Relaxed structures: MgSiO3

In MgSiO3, one Mg atom in 8 was replaced by Mo or Pb. All runs used one cell of 40 atoms, in which the atoms and the lattice relaxed.

Pb substituting for Mg in MgSiO3 (Pnma), 1 in 8, relaxed in HSE06:
40
Lattice="-4.9913 0 -4.8851 4.9522 0 -4.8448 0 -6.9809 0" pbc="T T T"
O 0.158 -1.745 -9.27
O -1.165 -6.787 -8.419
O -1.165 -3.684 -8.419
Pb 0.104 -5.236 -7.3
Mg -0.291 -1.745 -7.228
O -2.643 -5.236 -6.867
O 2.474 -5.236 -6.794
O 1.03 -3.103 -6.277
O 1.03 -0.387 -6.277
O -1.462 -3.137 -5.872
O 3.504 -3.087 -5.858
O -1.462 -0.353 -5.872
O 3.504 -0.403 -5.858
O -0.242 -5.236 -5.048
Mg -2.742 -1.745 -4.915
Mg 2.225 -1.745 -4.921
Mg -2.308 -5.236 -4.845
Mg 2.732 -5.236 -4.786
Si -0.025 -3.464 -4.798
Si -0.025 -0.027 -4.798
O 0.143 -1.745 -4.365
O -3.45 -6.694 -3.96
O -3.45 -3.777 -3.96
O 1.441 -6.628 -3.88
O 1.441 -3.844 -3.88
O -1.001 -6.714 -3.356
O -1.001 -3.757 -3.356
O -2.354 -1.745 -2.921
O 2.569 -1.745 -2.88
Mg 0.201 -5.236 -2.521
Si 2.431 -3.454 -2.454
Si 2.431 -0.037 -2.454
Si -2.458 -3.46 -2.437
Mg -0.295 -1.745 -2.365
Si -2.458 -0.031 -2.437
O 1.006 -3.135 -1.473
O 1.006 -0.355 -1.473
O -0.138 -5.236 -0.46
Si 0.001 -3.449 -0.043
Si 0.001 -0.041 -0.043

Pb substituting for Mg in MgSiO3 (Pnma), 1 in 8, relaxed in PBEsol:
40
Lattice="-5.0072 0 -4.9031 4.9729 0 -4.8677 0 -7.0081 0" pbc="T T T"
O 0.165 -1.752 -9.305
O -1.163 -6.811 -8.449
O -1.163 -3.701 -8.449
Pb 0.113 -5.256 -7.331
Mg -0.289 -1.752 -7.262
O -2.652 -5.256 -6.89
O 2.488 -5.256 -6.821
O 1.033 -3.111 -6.309
O 1.033 -0.393 -6.309
O -1.468 -3.147 -5.892
O 3.516 -3.099 -5.879
O -1.468 -0.358 -5.892
O 3.516 -0.405 -5.879
O -0.243 -5.256 -5.075
Mg -2.312 -5.256 -4.861
Mg -2.749 -1.752 -4.936
Mg 2.236 -1.752 -4.94
Mg 2.745 -5.256 -4.807
Si -0.023 -3.477 -4.821
Si -0.023 -0.027 -4.821
O 0.149 -1.752 -4.38
O -3.459 -6.719 -3.98
O -3.459 -3.793 -3.98
O 1.451 -6.65 -3.902
O 1.451 -3.862 -3.902
O -1.001 -6.736 -3.368
O -1.001 -3.776 -3.368
O -2.358 -1.752 -2.935
O 2.585 -1.752 -2.897
Mg 0.204 -5.256 -2.528
Si 2.443 -3.469 -2.463
Si 2.443 -0.035 -2.463
Si -2.468 -3.474 -2.446
Mg -0.294 -1.752 -2.376
Si -2.468 -0.03 -2.446
O 1.007 -3.145 -1.483
O 1.007 -0.359 -1.483
O -0.14 -5.256 -0.464
Si 0.002 -3.465 -0.042
Si 0.002 -0.039 -0.042

Pb substituting for Mg in MgSiO3 (Pnma), 1 in 8, relaxed in r2SCAN:
40
Lattice="-5.0031 0 -4.8943 4.9628 0 -4.8529 0 -6.9945 0" pbc="T T T"
O 0.157 -1.749 -9.284
O -1.168 -6.799 -8.432
O -1.168 -3.693 -8.432
Pb 0.105 -5.246 -7.312
Mg -0.297 -1.749 -7.24
O -2.653 -5.246 -6.876
O 2.478 -5.246 -6.802
O 1.031 -3.105 -6.29
O 1.031 -0.393 -6.29
O -1.467 -3.141 -5.879
O 3.51 -3.091 -5.866
O -1.467 -0.356 -5.879
O 3.51 -0.406 -5.866
O -0.243 -5.246 -5.059
Mg -2.31 -5.246 -4.852
Mg -2.752 -1.749 -4.924
Mg 2.223 -1.749 -4.932
Mg 2.742 -5.246 -4.794
Si -0.026 -3.47 -4.805
Si -0.026 -0.027 -4.805
O 0.144 -1.749 -4.368
O -3.456 -6.707 -3.971
O -3.456 -3.785 -3.971
O 1.445 -6.64 -3.889
O 1.445 -3.852 -3.889
O -1.002 -6.724 -3.36
O -1.002 -3.768 -3.36
O -2.355 -1.749 -2.93
O 2.577 -1.749 -2.889
Mg 0.208 -5.246 -2.524
Si 2.436 -3.459 -2.459
Si 2.436 -0.038 -2.459
Si -2.463 -3.466 -2.441
Mg -0.299 -1.749 -2.368
Si -2.463 -0.032 -2.441
O 1.007 -3.138 -1.478
O 1.007 -0.359 -1.478
O -0.14 -5.246 -0.465
Si 0 -3.456 -0.044
Si 0 -0.042 -0.044
